Relaxed structures: TlTaF6

In TlTaF6, every Tl atom was replaced by K, Rb or In. Each began in the structure of TlTaF6, and the atoms and the lattice relaxed within its symmetry.

TlTaF6 (Fm-3m), relaxed in PBEsol (VASP) (doubtful: two programs disagree under PBEsol):
{"group": "Fm-3m", "cell": {"a": 9.367}, "sites": [["F", "24e", 0, 0, 0.2957], ["Ta", "4b", 0, 0, 0.5], ["Tl", "4a", 0, 0, 0]]}

TlTaF6 (Fm-3m), relaxed in LDA (our DFT code):
{"group": "Fm-3m", "cell": {"a": 9.18}, "sites": [["F", "24e", 0, 0, 0.2935], ["Ta", "4b", 0, 0, 0.5], ["Tl", "4a", 0, 0, 0]]}

KTaF6 (Fm-3m), relaxed in LDA (SIESTA):
{"group": "Fm-3m", "cell": {"a": 8.832}, "sites": [["F", "24e", 0, 0, 0.2857], ["K", "4a", 0, 0, 0], ["Ta", "4b", 0, 0, 0.5]]}

RbTaF6 (Fm-3m), relaxed in LDA (SIESTA):
{"group": "Fm-3m", "cell": {"a": 9.137}, "sites": [["F", "24e", 0, 0, 0.2929], ["Rb", "4a", 0, 0, 0], ["Ta", "4b", 0, 0, 0.5]]}

InTaF6 (Fm-3m), relaxed in LDA (our DFT code):
{"group": "Fm-3m", "cell": {"a": 9.111}, "sites": [["F", "24e", 0, 0, 0.2919], ["In", "4a", 0, 0, 0], ["Ta", "4b", 0, 0, 0.5]]}

KTaF6 (Fm-3m), held on the lattice of TlTaF6, relaxed in r2SCAN (our DFT code) (doubtful: two programs disagree under PBEsol):
{"group": "Fm-3m", "cell": {"a": 9.431}, "sites": [["F", "24e", 0, 0, 0.2973], ["K", "4a", 0, 0, 0], ["Ta", "4b", 0, 0, 0.5]]}

KTaF6 (Fm-3m), held on the lattice of TlTaF6, relaxed in PBEsol (VASP) (doubtful: two programs disagree under PBEsol):
{"group": "Fm-3m", "cell": {"a": 9.367}, "sites": [["F", "24e", 0, 0, 0.2953], ["K", "4a", 0, 0, 0], ["Ta", "4b", 0, 0, 0.5]]}

KTaF6 (Fm-3m), held on the lattice of TlTaF6, relaxed in LDA (SIESTA):
{"group": "Fm-3m", "cell": {"a": 9.139}, "sites": [["F", "24e", 0, 0, 0.2922], ["K", "4a", 0, 0, 0], ["Ta", "4b", 0, 0, 0.5]]}
